Relaxed structures: SrF2

In SrF2, every F atom was replaced by H or Cl. Each began in the structure of SrF2, and the atoms and the lattice relaxed within its symmetry.

SrH2 (Fm-3m), relaxed in PBE (VASP):
{"group": "Fm-3m", "cell": {"a": 5.87}, "sites": [["H", "8c", 0.25, 0.25, 0.25], ["Sr", "4a", 0, 0, 0]]}
